Relaxed structures: CrMnAl

Films of CrMnAl with (100) faces were cut to different thicknesses. Each has the bulk's composition, and bare surfaces. The in-plane lattice was held at the bulk's, and all atoms relaxed.

The (100) surface of CrMnAl (I4mm), 4.2 Å film, spin-polarized, relaxed in PBEsol (doubtful):
9
Lattice="8.72 0 0 0 2.8325 0 0 0 15.8325" pbc="T T F"
Al 7.168 1.416 6.226
Mn 1.013 1.416 6.44
Cr 4.419 1.416 6.975
Al 2.521 0 7.916
Mn 6.104 0 7.916
Cr 8.607 0 7.916
Cr 4.419 1.416 8.858
Mn 1.013 1.416 9.392
Al 7.168 1.416 9.606

The (100) surface of CrMnAl (I4mm), 5.7 Å film, spin-polarized, relaxed in PBEsol (doubtful):
12
Lattice="8.72 0 0 0 2.8325 0 0 0 17.2487" pbc="T T F"
Al 7.153 1.416 6.143
Mn 0.76 1.416 6.721
Cr 4.776 1.416 6.855
Al 2.692 0 7.397
Mn 5.907 0 7.945
Cr 8.454 0 8.028
Cr 4.094 1.416 9.221
Mn 1.547 1.416 9.303
Al 7.052 1.416 9.852
Cr 0.416 0 10.393
Mn 5.12 0 10.527
Al 2.793 0 11.106

The (100) surface of CrMnAl (I4mm), 7.1 Å film, spin-polarized, relaxed in PBEsol (doubtful):
15
Lattice="8.72 0 0 0 2.8325 0 0 0 18.6649" pbc="T T F"
Mn 1.21 1.416 6.431
Cr 4.354 1.416 6.455
Al 7.123 1.416 6.493
Al 2.759 0 7.91
Mn 5.584 0 7.879
Cr 8.717 0 7.883
Mn 1.186 1.416 9.332
Cr 4.38 1.416 9.332
Al 7.113 1.416 9.332
Al 2.759 0 10.755
Mn 5.584 0 10.786
Cr 8.717 0 10.782
Mn 1.21 1.416 12.234
Cr 4.354 1.416 12.21
Al 7.123 1.416 12.172
